RbKBa6 (P-6m2)

RbKBa6 was derived from KBa3 (P63/mmc) by replacing 50% of the K by Rb in an ordered pattern.

Method
PBEsol: plane-wave DFT (our DFT code), gave the structure
PET-MAD-S 1.6: machine-learned potential, relaxed for itself
r2SCAN: meta-GGA DFT (our DFT code), relaxed for itself

Computing times, on virtual CPUs of a shared Intel Xeon (Granite Rapids) server
Method | k-points | One run
PBEsol (our DFT code) | 5×5×5 | 29 s on 1 CPU
r2SCAN (our DFT code) | 5×5×5 | 74 s on 1 CPU
PET-MAD-S 1.6 | n/a | under 1 s on 1 CPU
One run is the wall time to compute the 8-atom cell from scratch, at fixed geometry with those k-points, plus any analysis of its bands, orbitals and charges, which differs between methods.

The density of states is a broadened average over interpolated bands, and can be 20% or more from the value at the Fermi level itself.

Structure
data_RbKBa6
_symmetry_space_group_name_H-M 'P-6m2'
_symmetry_Int_Tables_number 187
_cell_length_a 8.892
_cell_length_b 8.892
_cell_length_c 7.353
_cell_angle_alpha 90
_cell_angle_beta 90
_cell_angle_gamma 120
loop_
_atom_site_label
_atom_site_fract_x
_atom_site_fract_y
_atom_site_fract_z
Rb1 0.3333 0.6667 0.5
K1 0.6667 0.3333 0
Ba1 0.1623 0.3245 0
Ba2 0.3259 0.163 0.5

Properties
Property | Method and value
Formation energy (eV/atom) | PBEsol gives 0.123, PET-MAD-S 1.6 gives 0.123, r2SCAN gives 0.125
Volume per atom (Å³) | PBEsol gives 62.93, PET-MAD-S 1.6 gives 69.32, r2SCAN gives 70.91
Bulk modulus (GPa) | PBEsol gives 7, PET-MAD-S 1.6 gives 5
Density of states within 0.4 eV of E_F (states/eV per atom) | PBEsol gives 1.58, r2SCAN gives 1.53

It has no band gap in PBEsol, and the states at the Fermi level are mainly Ba d. LDA in the program VASP disagrees on the volume per atom, giving 57.38 Å³. Local-orbital RPBE in the program SIESTA disagrees on the density of states within 0.4 eV of E_F, giving 1.11 states/eV per atom.

Stability
At 0 K, PBEsol finds no imaginary vibration at the zone centre, though local-orbital RPBE in the program SIESTA finds a vibration that is very soft or unstable. In PBEsol it is unstable against its elements.